Ga2Al2Bi3As (Fmm2)

Ga2Al2Bi3As was modelled from GaAlSb2 (P-4m2; itself made from AlSb by substitution) by replacing Sb by Bi, then replacing 25% of the Bi by As in an ordered pattern.

Method
GPAW relaxed the cell in PBEsol, with GPAW's PBE PAW data sets, plane waves to 500 eV, Gaussian smearing of 0.1 eV. A copy was also relaxed with the machine-learned potential PET-OMat-S.

Computing times, on virtual CPUs of a shared server
Method | k-points | One run
PBEsol (GPAW) | 6×6×6 | 3.1 min on 2 CPUs
r2SCAN (VASP) | 6×6×6 | not given
PET-OMat-S | n/a | under 1 s on 1 CPU
One run is the wall time to compute the 8-atom cell from scratch, at fixed geometry with those k-points, plus any analysis of its bands, orbitals and charges, which differs between methods.

The density of states is a broadened average over interpolated bands, and can be 20% or more from the value at the Fermi level itself. The orbitals' densities at the program's own Fermi level add up to more than the PBEsol density of states. Two such values in three are over 10% too low, and some by half.

Structure
The crystal is orthorhombic (Fmm2). Its primitive cell in fractional coordinates:
a, b, c = 6.173, 6.173, 7.547 Å; α, β, γ = 114.11°, 114.11°, 90.08°
Al 0.2763 0.7763 0.5131
Al 0.7368 0.2368 0.5131
Ga 0.9781 0.0097 0.9878
Ga 0.5097 0.4781 0.9878
As 0.6259 0.1259 0.7518
Bi 0.1236 0.6236 0.7472
Bi 0.8748 0.8748 0.2496
Bi 0.3748 0.3748 0.2496

Properties
Property | Method and value
Formation energy (eV/atom) | PBEsol gives −0.022, PET-OMat-S gives −0.022
Volume per atom (Å³) | PBEsol gives 29.34, PET-OMat-S gives 30.87
Bulk modulus (GPa) | PET-OMat-S gives 42
Density of states within 0.4 eV of E_F (states/eV per atom) | PBEsol gives 0.05

It has no band gap in PBEsol.

Stability
At 0 K, PET-OMat-S finds no imaginary vibration in a supercell of 64 atoms. Its PBEsol energy of mixing from GaAlBi2 and GaAlAs2 in the P-4m2 structure is +22 meV/atom.